Trigonal DyMn2O6 from first principles

DyMn2O6 was derived from YMn2O6 (P-31m) by replacing Y by Dy.

Method
Structure relaxed by PBEsol in a DFT program. Relaxed separately: the machine-learned potential SevenNet-0 and r2SCAN.

Computing times, on virtual CPUs of a shared AMD EPYC server
Method | k-points | One run
PBEsol | 8×8×7 | 95 s on 1 CPU
r2SCAN | 8×8×7 | 1.9 min on 1 CPU
HSE06 | 8×8×7 | 1.9 min on 16 CPUs
SevenNet-0 | n/a | under 1 s on 1 CPU
One run is the wall time to compute the 9-atom cell from scratch, at fixed geometry with those k-points, plus any analysis of its bands, orbitals and charges, which differs between methods.

PBEsol often misses the gap of magnetic compounds like this one. The formation energy's elemental references include antiferromagnetic fcc Mn. PBEsol: Without U the 4f levels lie too near the Fermi level. r2SCAN: Without U the 4f levels lie too near the Fermi level. The density of states is a broadened average over interpolated bands, and can be 20% or more from the value at the Fermi level itself. Bulk DyMn2O6 was computed with parallel spins. At its relaxed geometry under PBEsol, the lower of two antiparallel starts ends about 125 meV per magnetic atom lower, so the moment, gap and stability given are not the ground state's.

Structure
Trigonal, P-31m (No. 162), with a = 4.863 Å, c = 4.797 Å
O 6k (0, 0.3656, 0.285)
Mn 2d (1/3, 2/3, 1/2)
Dy 1a (0, 0, 0)

Properties
Property | PBEsol | SevenNet-0 | r2SCAN
Formation energy (eV/atom) | −2.183 | n/a | −2.406
Spin moment per atom (μB) | 1.16 | n/a | 1.16
Volume per atom (Å³) | 10.91 | 11.72 | 11.08
Bulk modulus (GPa) | n/a | 138 | n/a
Density of states at E_F (states/eV per atom) | 1.41 | n/a | 0.95

It has no band gap in PBEsol, and the states at the Fermi level are mainly Dy f and O p. PBEsol+DMFT in the program w2dynamics has no result, as its self-consistent loop didn't settle.

Stability
At 0 K, SevenNet-0 finds no imaginary vibration in a supercell of 72 atoms.